Crystal record: Mg2FeNbO6 (P21/m)

The starting structure is that of Ca2TiTaO6 (P21/m), with Ti replaced by Fe, Ta replaced by Nb, and Ca replaced by Mg.

VASP relaxed the atoms and the lattice in PBE+U, with PBE PAW potentials (O, Mg, Fe_pv, Nb_pv), a 520 eV cutoff, Gaussian smearing of 0.05 eV, U = 5.3 eV on Fe d and 5×3×4 k-points along the computed cell's own vectors. r2SCAN was run once at that geometry, with no U, from the same starting spins. The spins are collinear and spin–orbit coupling is left out, so no moment has an orbital part. An atom's moment is the part within a sphere round it, so the atoms' moments needn't add up to the cell's. In a test, such moments on V to Ni lay typically 0.2 to 0.4 μB from measured ordered moments. In a test, a search of spin orders like the one below ended with antiparallel spins for three in four known antiferromagnets, and with parallel ones for seven in eight ferromagnets.

Computing times, on virtual CPUs of a shared server
Method | k-points | Work | Runs | Total CPU time
PBE+U (VASP) | 5×3×4 | 1 cell of 20 atoms, relaxed | 5 | 76 min
r2SCAN (VASP) | 5×3×4 | 1 cell of 20 atoms, fixed geometry | 1 | 38 min
A total includes any relaxation, mostly from another method's geometry, and further runs for band edges, spin states, other properties or references, whose cells and meshes can differ.

A machine-learned potential finds that the relaxed structure, once disturbed, distorts and gains about 16 meV per atom or more. The PBE+U formation energy is against the pure elements, each relaxed by the same method but with no U on Fe. It includes the fitted corrections of Wang et al. (2021) that the Materials Project uses: −0.687 eV for each O and −2.256 eV for each Fe. In a test on known compounds, such values lay typically 0.05 eV per atom from measured enthalpies, and over 0.18 in one case of ten. It doesn't show whether the crystal is stable against other compounds.

The crystal is monoclinic (P21/m). Its 20-atom cell in extended XYZ format, in Å:
20
Lattice="5.2065 0 -0.0094 0 7.625 0 -0.0141 0 5.3971" pbc="T T T"
O 0.876 3.295 4.404
O 3.532 4.329 3.645
O 4.316 4.33 0.984
O 1.661 0.516 1.743
O 4.506 1.906 2.329
O 1.661 3.296 1.743
O 3.532 7.109 3.645
O 0.876 0.518 4.404
O 1.963 5.719 0.381
O 4.316 7.107 0.984
O 3.229 1.906 5.007
O 0.686 5.719 3.059
Mg 0.018 5.719 5.187
Mg 2.646 5.719 2.352
Mg 2.547 1.906 3.035
Mg 5.174 1.906 0.2
Fe 2.603 0 -0.005
Fe 2.603 3.812 -0.005
Nb -0.007 0 2.699
Nb -0.007 3.812 2.699

Spin moments in μB, in the same order of atoms:
PBE+U: −0.07 −0.07 −0.07 0.07 0.00 −0.07 0.07 0.07 0.00 0.07 0.00 0.00 0.00 0.00 0.00 0.00 4.29 −4.29 0.05 −0.05
r2SCAN: −0.09 −0.09 −0.09 0.09 0.00 −0.09 0.09 0.09 0.00 0.09 0.00 0.00 0.00 0.00 0.00 0.00 4.11 −4.11 0.06 −0.06

Property | Method and value
Net spin moment of the 20-atom cell | PBE+U gives 0.00 μB, r2SCAN gives 0.00 μB
Formation energy | PBE+U gives −2.667 eV/atom
Volume | PBE+U gives 10.71 Å³ per atom

In PBE+U the state given has antiparallel spins that cancel, and a gap at the computed k-points. Its spins started with sizes of 5 μB on Fe. The crystal was first relaxed from a start with parallel spins, and one other pattern of signs was then tried at that geometry. That lay 50 meV per atom of Fe below the first state, so it was relaxed in its turn and is the one given. The first had parallel spins, with a net moment of 10.00 μB for this cell. An order that wasn't tried may lie lower. The relaxation kept the symmetry of the atoms and their starting spins. Any distortions of under 0.02 Å were then averaged out.